Relaxed structures: Ni6MgAlC2

Hydrostatic pressure was applied to Ni6MgAlC2. The atoms and the lattice relaxed at each pressure.

Ni6MgAlC2 (P4/mmm), at 5 GPa, relaxed in PBE (Quantum ESPRESSO):
{"group": "P4/mmm", "cell": {"a": 3.759, "c": 7.545}, "sites": [["Al", "1a", 0, 0, 0], ["C", "2h", 0.5, 0.5, 0.2545], ["Mg", "1b", 0, 0, 0.5], ["Ni", "1c", 0.5, 0.5, 0], ["Ni", "1d", 0.5, 0.5, 0.5], ["Ni", "4i", 0, 0.5, 0.2314]]}

Ni6MgAlC2 (P4/mmm), at 10 GPa, relaxed in PBE (Quantum ESPRESSO):
{"group": "P4/mmm", "cell": {"a": 3.731, "c": 7.49}, "sites": [["Al", "1a", 0, 0, 0], ["C", "2h", 0.5, 0.5, 0.2545], ["Mg", "1b", 0, 0, 0.5], ["Ni", "1c", 0.5, 0.5, 0], ["Ni", "1d", 0.5, 0.5, 0.5], ["Ni", "4i", 0, 0.5, 0.2321]]}

Ni6MgAlC2 (P4/mmm), at 15 GPa, relaxed in PBE (Quantum ESPRESSO):
{"group": "P4/mmm", "cell": {"a": 3.705, "c": 7.438}, "sites": [["Al", "1a", 0, 0, 0], ["C", "2h", 0.5, 0.5, 0.2546], ["Mg", "1b", 0, 0, 0.5], ["Ni", "1c", 0.5, 0.5, 0], ["Ni", "1d", 0.5, 0.5, 0.5], ["Ni", "4i", 0, 0.5, 0.2328]]}
